Relaxed structures: Zr2O3Se

In Zr2O3Se, one Zr atom in 8 (next to 6 O) was replaced by V, Nb or Hf. All runs used one cell of 24 atoms, in which the atoms and the lattice relaxed.

V substituting for Zr (next to 6 O) in Zr2O3Se (Pmm2), 1 in 8, spin-polarized, relaxed in PBE (VASP):
24
Lattice="7.9423 0 0 3.9711 -7.2283 0.0226 -3.9711 0.0238 -7.538" pbc="T T T"
Zr 3.968 -3.494 -6.816
V -0.003 -3.468 -6.689
Se -1.921 -0.041 -6.391
Se 1.916 -0.041 -6.391
O 1.949 -3.615 -6.073
O 5.987 -3.615 -6.073
O 3.968 -5.067 -4.987
O -0.003 -2.223 -4.979
O 3.968 -2.148 -4.983
O 7.94 -5.149 -4.863
Zr 1.98 -5.183 -4.478
Zr 5.957 -5.183 -4.478
Zr 1.979 -2.075 -4.442
Zr 5.958 -2.075 -4.442
O 2.01 -3.622 -3.278
O 5.927 -3.622 -3.278
Se 1.958 -0.004 -2.602
Se 5.979 -0.004 -2.602
Zr 7.94 -7.086 -0.632
Zr 3.968 -7.046 -0.543
O 7.94 -5.197 -0.492
O 7.94 -1.923 -0.367
O 3.968 -5.135 -0.155
O 3.968 -2.243 -0.248

Nb substituting for Zr (next to 6 O) in Zr2O3Se (Pmm2), 1 in 8, relaxed in PBE (VASP):
{"group": "Fmm2", "cell": {"a": 7.868, "b": 14.436, "c": 15.294}, "sites": [["Nb", "4a", 0, 0, 0.1981], ["O", "8c", 0, 0.0994, 0.5809], ["O", "8c", 0, 0.0994, 0.0787], ["O", "8c", 0, 0.1016, 0.2697], ["O", "8c", 0, 0.1103, 0.7791], ["O", "8d", 0.2448, 0, 0.1542], ["O", "8d", 0.2474, 0, 0.4691], ["Se", "8b", 0.25, 0.25, 0.17], ["Se", "8b", 0.25, 0.25, 0.4212], ["Zr", "4a", 0, 0, 0.7011], ["Zr", "8c", 0, 0.2463, 0.7905], ["Zr", "16e", 0.2498, 0.1104, 0.5434]]}

Hf substituting for Zr (next to 6 O) in Zr2O3Se (Pmm2), 1 in 8, relaxed in PBE (VASP):
{"group": "Fmm2", "cell": {"a": 7.974, "b": 14.483, "c": 15.185}, "sites": [["Hf", "4a", 0, 0, 0.8025], ["O", "8c", 0, 0.1002, 0.9217], ["O", "8c", 0, 0.1015, 0.4228], ["O", "8c", 0, 0.1104, 0.7257], ["O", "8c", 0, 0.1121, 0.2237], ["O", "8d", 0.2495, 0, 0.8479], ["O", "8d", 0.25, 0, 0.0319], ["Se", "8b", 0.25, 0.25, 0.0774], ["Se", "8b", 0.25, 0.25, 0.3279], ["Zr", "4a", 0, 0, 0.2977], ["Zr", "8c", 0, 0.2481, 0.7097], ["Zr", "16e", 0.2495, 0.1085, 0.4556]]}
